Relaxed structures: CoAl

Films of CoAl with (110) faces were cut to different thicknesses. Each has the bulk's composition, and bare surfaces. The in-plane lattice was held at the bulk's, and all atoms relaxed.

The (110) surface of CoAl (Pm-3m), 6.0 Å film, relaxed in LDA (CP2K):
6
Lattice="2.7879 0 0 0 3.9427 0 0 0 16.992" pbc="T T F"
Al 0 1.971 6.437
Co 1.394 0 6.608
Al 0 0 8.496
Co 1.394 1.971 8.496
Co 1.394 0 10.384
Al 0 1.971 10.555

The (110) surface of CoAl (Pm-3m), 8.0 Å film, relaxed in LDA (CP2K):
8
Lattice="2.7879 0 0 0 3.9427 0 0 0 18.9879" pbc="T T F"
Al 0 1.971 6.428
Co 1.394 0 6.628
Al 0 0 8.517
Co 1.394 1.971 8.512
Co 1.394 0 10.476
Al 0 1.971 10.471
Co 1.394 1.971 12.36
Al 0 0 12.56

The (110) surface of CoAl (Pm-3m), 10.0 Å film, relaxed in LDA (CP2K):
10
Lattice="2.7879 0 0 0 3.9427 0 0 0 20.9839" pbc="T T F"
Al 0 1.971 6.431
Co 1.394 0 6.643
Al 0 0 8.522
Co 1.394 1.971 8.53
Co 1.394 0 10.492
Al 0 1.971 10.492
Al 0 0 12.462
Co 1.394 1.971 12.454
Co 1.394 0 14.341
Al 0 1.971 14.553

The (110) surface of CoAl (Pm-3m), 12.0 Å film, relaxed in LDA (CP2K):
12
Lattice="2.7879 0 0 0 3.9427 0 0 0 22.9799" pbc="T T F"
Al 0 1.971 6.447
Co 1.394 0 6.654
Al 0 0 8.532
Co 1.394 1.971 8.548
Co 1.394 0 10.512
Al 0 1.971 10.495
Al 0 0 12.484
Co 1.394 1.971 12.468
Co 1.394 0 14.432
Al 0 1.971 14.448
Co 1.394 1.971 16.325
Al 0 0 16.533
